Relaxed structures: MoN

Biaxial strain was applied to MoN in the (11-20) plane. Positive strain is tensile. The atoms and the rest of the lattice relaxed, so that the only stress is the imposed one.

MoN (P63/mmc), relaxed in MS-PBEl (VASP):
{"group": "P6_3/mmc", "cell": {"a": 2.848, "c": 11.402}, "sites": [["Mo", "2a", 0, 0, 0], ["Mo", "2b", 0, 0, 0.25], ["N", "4f", "1/3", "2/3", 0.1298]]}

MoN (P63/mmc), -2.4% biaxial strain in the (11-20) plane, relaxed in r2SCAN (our DFT code):
{"group": "Cmcm", "cell": {"a": 2.897, "b": 4.811, "c": 11.118}, "sites": [["Mo", "4a", 0, 0, 0], ["Mo", "4c", 0, 0.0024, 0.75], ["N", "8f", 0, 0.3386, 0.6292]]}

MoN (P63/mmc), -2.4% biaxial strain in the (11-20) plane, relaxed in PBEsol (our DFT code):
{"group": "Cmcm", "cell": {"a": 2.884, "b": 4.786, "c": 11.031}, "sites": [["Mo", "4a", 0, 0, 0], ["Mo", "4c", 0, 0.0022, 0.75], ["N", "8f", 0, 0.3387, 0.6286]]}

MoN (P63/mmc), -2.4% biaxial strain in the (11-20) plane, relaxed in r2SCAN+SOC (our DFT code):
{"group": "Cmcm", "cell": {"a": 2.897, "b": 4.811, "c": 11.118}, "sites": [["Mo", "4a", 0, 0, 0], ["Mo", "4c", 0, 0.0024, 0.75], ["N", "8f", 0, 0.3386, 0.6292]]}

MoN (P63/mmc), -2.4% biaxial strain in the (11-20) plane, relaxed in MS-PBEl (VASP):
{"group": "Cmcm", "cell": {"a": 2.899, "b": 4.815, "c": 11.129}, "sites": [["Mo", "4a", 0, 0, 0], ["Mo", "4c", 0, 0.002, 0.75], ["N", "8f", 0, 0.3385, 0.6291]]}

MoN (P63/mmc), -2.4% biaxial strain in the (11-20) plane, relaxed in HSE06 (our DFT code):
{"group": "Cmcm", "cell": {"a": 2.874, "b": 4.774, "c": 11.041}, "sites": [["Mo", "4a", 0, 0, 0], ["Mo", "4c", 0, 0.0024, 0.75], ["N", "8f", 0, 0.3387, 0.6297]]}

MoN (P63/mmc), -1.2% biaxial strain in the (11-20) plane, relaxed in r2SCAN (our DFT code):
{"group": "Cmcm", "cell": {"a": 2.87, "b": 4.87, "c": 11.255}, "sites": [["Mo", "4a", 0, 0, 0], ["Mo", "4c", 0, 0.0013, 0.75], ["N", "8f", 0, 0.3357, 0.6296]]}

MoN (P63/mmc), -1.2% biaxial strain in the (11-20) plane, relaxed in PBEsol (our DFT code):
{"group": "Cmcm", "cell": {"a": 2.856, "b": 4.845, "c": 11.167}, "sites": [["Mo", "4a", 0, 0, 0], ["Mo", "4c", 0, 0.0012, 0.75], ["N", "8f", 0, 0.3358, 0.6289]]}

MoN (P63/mmc), -1.2% biaxial strain in the (11-20) plane, relaxed in r2SCAN+SOC (our DFT code):
{"group": "Cmcm", "cell": {"a": 2.87, "b": 4.87, "c": 11.255}, "sites": [["Mo", "4a", 0, 0, 0], ["Mo", "4c", 0, 0.0013, 0.75], ["N", "8f", 0, 0.3357, 0.6296]]}

MoN (P63/mmc), -1.2% biaxial strain in the (11-20) plane, relaxed in MS-PBEl (VASP):
{"group": "Cmcm", "cell": {"a": 2.872, "b": 4.874, "c": 11.265}, "sites": [["Mo", "4a", 0, 0, 0], ["Mo", "4c", 0, 0.0011, 0.75], ["N", "8f", 0, 0.3357, 0.6294]]}

MoN (P63/mmc), -1.2% biaxial strain in the (11-20) plane, relaxed in HSE06 (our DFT code):
{"group": "Cmcm", "cell": {"a": 2.847, "b": 4.833, "c": 11.176}, "sites": [["Mo", "4a", 0, 0, 0], ["Mo", "4c", 0, 0.0013, 0.75], ["N", "8f", 0, 0.3357, 0.6302]]}

MoN (P63/mmc), +1.2% biaxial strain in the (11-20) plane, relaxed in r2SCAN (our DFT code):
{"group": "Cmcm", "cell": {"a": 2.824, "b": 4.988, "c": 11.528}, "sites": [["Mo", "4a", 0, 0, 0], ["Mo", "4c", 0, 0.0015, 0.75], ["N", "8f", 0, 0.3314, 0.1304]]}

MoN (P63/mmc), +1.2% biaxial strain in the (11-20) plane, relaxed in PBEsol (our DFT code):
{"group": "Cmcm", "cell": {"a": 2.81, "b": 4.963, "c": 11.438}, "sites": [["Mo", "4a", 0, 0, 0], ["Mo", "4c", 0, 0.0013, 0.75], ["N", "8f", 0, 0.3313, 0.1294]]}

MoN (P63/mmc), +1.2% biaxial strain in the (11-20) plane, relaxed in r2SCAN+SOC (our DFT code):
{"group": "Cmcm", "cell": {"a": 2.824, "b": 4.988, "c": 11.529}, "sites": [["Mo", "4a", 0, 0, 0], ["Mo", "4c", 0, 0.0014, 0.75], ["N", "8f", 0, 0.3314, 0.1304]]}

MoN (P63/mmc), +1.2% biaxial strain in the (11-20) plane, relaxed in MS-PBEl (VASP):
{"group": "Cmcm", "cell": {"a": 2.827, "b": 4.993, "c": 11.539}, "sites": [["Mo", "4a", 0, 0, 0], ["Mo", "4c", 0, 0.0013, 0.75], ["N", "8f", 0, 0.3314, 0.1301]]}

MoN (P63/mmc), +1.2% biaxial strain in the (11-20) plane, relaxed in HSE06 (our DFT code):
{"group": "Cmcm", "cell": {"a": 2.804, "b": 4.95, "c": 11.448}, "sites": [["Mo", "4a", 0, 0, 0], ["Mo", "4c", 0, 0.0011, 0.75], ["N", "8f", 0, 0.3315, 0.1311]]}

MoN (P63/mmc), +2.4% biaxial strain in the (11-20) plane, relaxed in r2SCAN (our DFT code):
{"group": "Cmcm", "cell": {"a": 2.805, "b": 5.047, "c": 11.665}, "sites": [["Mo", "4a", 0, 0, 0], ["Mo", "4c", 0, 0.0029, 0.75], ["N", "8f", 0, 0.3298, 0.1309]]}

MoN (P63/mmc), +2.4% biaxial strain in the (11-20) plane, relaxed in PBEsol (our DFT code):
{"group": "Cmcm", "cell": {"a": 2.79, "b": 5.022, "c": 11.574}, "sites": [["Mo", "4a", 0, 0, 0], ["Mo", "4c", 0, 0.0029, 0.75], ["N", "8f", 0, 0.3296, 0.1296]]}

MoN (P63/mmc), +2.4% biaxial strain in the (11-20) plane, relaxed in LDA (GPAW):
{"group": "Cmcm", "cell": {"a": 2.768, "b": 4.985, "c": 11.468}, "sites": [["Mo", "4a", 0, 0, 0], ["Mo", "4c", 0, 0.0029, 0.75], ["N", "8f", 0, 0.3294, 0.1294]]}

MoN (P63/mmc), +2.4% biaxial strain in the (11-20) plane, relaxed in r2SCAN+SOC (our DFT code):
{"group": "Cmcm", "cell": {"a": 2.805, "b": 5.047, "c": 11.665}, "sites": [["Mo", "4a", 0, 0, 0], ["Mo", "4c", 0, 0.0029, 0.75], ["N", "8f", 0, 0.3298, 0.1309]]}

MoN (P63/mmc), +2.4% biaxial strain in the (11-20) plane, relaxed in MS-PBEl (VASP):
{"group": "Cmcm", "cell": {"a": 2.808, "b": 5.052, "c": 11.676}, "sites": [["Mo", "4a", 0, 0, 0], ["Mo", "4c", 0, 0.0027, 0.75], ["N", "8f", 0, 0.3297, 0.1305]]}

MoN (P63/mmc), +2.4% biaxial strain in the (11-20) plane, relaxed in HSE06 (our DFT code):
{"group": "Cmcm", "cell": {"a": 2.785, "b": 5.009, "c": 11.584}, "sites": [["Mo", "4a", 0, 0, 0], ["Mo", "4c", 0, 0.0023, 0.75], ["N", "8f", 0, 0.33, 0.1315]]}

MoN (P63/mmc), +2.4% biaxial strain in the (11-20) plane, relaxed in HISS (our DFT code):
{"group": "Cmcm", "cell": {"a": 2.774, "b": 4.987, "c": 11.572}, "sites": [["Mo", "4a", 0, 0, 0], ["Mo", "4c", 0, 0.0022, 0.75], ["N", "8f", 0, 0.3297, 0.1328]]}

MoN (P63/mmc), +2.4% biaxial strain in the (11-20) plane, other dimensions held, relaxed in r2SCAN (our DFT code):
{"group": "Cmcm", "cell": {"a": 2.846, "b": 5.047, "c": 11.665}, "sites": [["Mo", "4a", 0, 0, 0], ["Mo", "4c", 0, 0.0018, 0.75], ["N", "8f", 0, 0.3313, 0.131]]}

MoN (P63/mmc), +2.4% biaxial strain in the (11-20) plane, other dimensions held, relaxed in PBEsol (our DFT code):
{"group": "Cmcm", "cell": {"a": 2.831, "b": 5.022, "c": 11.574}, "sites": [["Mo", "4a", 0, 0, 0], ["Mo", "4c", 0, 0.0018, 0.75], ["N", "8f", 0, 0.3312, 0.1298]]}

MoN (P63/mmc), +2.4% biaxial strain in the (11-20) plane, other dimensions held, relaxed in r2SCAN+SOC (our DFT code):
{"group": "Cmcm", "cell": {"a": 2.846, "b": 5.047, "c": 11.665}, "sites": [["Mo", "4a", 0, 0, 0], ["Mo", "4c", 0, 0.0018, 0.75], ["N", "8f", 0, 0.3313, 0.131]]}

MoN (P63/mmc), +2.4% biaxial strain in the (11-20) plane, other dimensions held, relaxed in MS-PBEl (VASP):
{"group": "Cmcm", "cell": {"a": 2.848, "b": 5.052, "c": 11.676}, "sites": [["Mo", "4a", 0, 0, 0], ["Mo", "4c", 0, 0.0018, 0.75], ["N", "8f", 0, 0.3312, 0.1306]]}

MoN (P63/mmc), +2.4% biaxial strain in the (11-20) plane, other dimensions held, relaxed in HSE06 (our DFT code):
{"group": "Cmcm", "cell": {"a": 2.824, "b": 5.009, "c": 11.584}, "sites": [["Mo", "4a", 0, 0, 0], ["Mo", "4c", 0, 0.0014, 0.75], ["N", "8f", 0, 0.3315, 0.1317]]}
